Relaxed structures: ScCu2InO4

A uniaxial stress strained ScCu2InO4 along [001]. Positive strain is tensile. Indices refer to the conventional cell of the ordered crystal (C2/m). On the hexagonal axes of the simpler crystal in which Sc and In aren't told apart, [001] is of the type <10-10>. The atoms and the rest of the lattice relaxed, so that the only stress is the imposed one.

ScCu2InO4 (C2/m), +1% uniaxial strain along [001], relaxed in PBEsol (VASP) (doubtful):
{"group": "C2/m", "cell": {"a": 11.563, "b": 3.249, "c": 5.727, "beta": 99.6}, "sites": [["Cu", "4i", 0.2488, 0.5, 0.7307], ["In", "2b", 0, 0.5, 0], ["O", "4i", 0.0896, 0.5, 0.6879], ["O", "4i", 0.0913, 0, 0.205], ["Sc", "2c", 0, 0, 0.5]]}

ScCu2InO4 (C2/m), +2% uniaxial strain along [001], relaxed in PBEsol (VASP) (doubtful):
{"group": "C2/m", "cell": {"a": 11.537, "b": 3.242, "c": 5.783, "beta": 99.69}, "sites": [["Cu", "4i", 0.2488, 0.5, 0.7304], ["In", "2b", 0, 0.5, 0], ["O", "4i", 0.0893, 0.5, 0.6882], ["O", "4i", 0.0909, 0, 0.2053], ["Sc", "2c", 0, 0, 0.5]]}

ScCu2InO4 (C2/m), +3% uniaxial strain along [001], relaxed in PBEsol (VASP) (doubtful):
{"group": "C2/m", "cell": {"a": 11.515, "b": 3.235, "c": 5.84, "beta": 99.89}, "sites": [["Cu", "4i", 0.2488, 0.5, 0.7303], ["In", "2b", 0, 0.5, 0], ["O", "4i", 0.089, 0.5, 0.6888], ["O", "4i", 0.0905, 0, 0.2059], ["Sc", "2c", 0, 0, 0.5]]}

ScCu2InO4 (C2/m), +3% uniaxial strain along [001], other dimensions held, relaxed in PBEsol (VASP) (doubtful):
{"group": "C2/m", "cell": {"a": 11.602, "b": 3.256, "c": 5.84, "beta": 99.84}, "sites": [["Cu", "4i", 0.2488, 0.5, 0.7315], ["In", "2b", 0, 0.5, 0], ["O", "4i", 0.0892, 0.5, 0.6882], ["O", "4i", 0.0908, 0, 0.2056], ["Sc", "2c", 0, 0, 0.5]]}
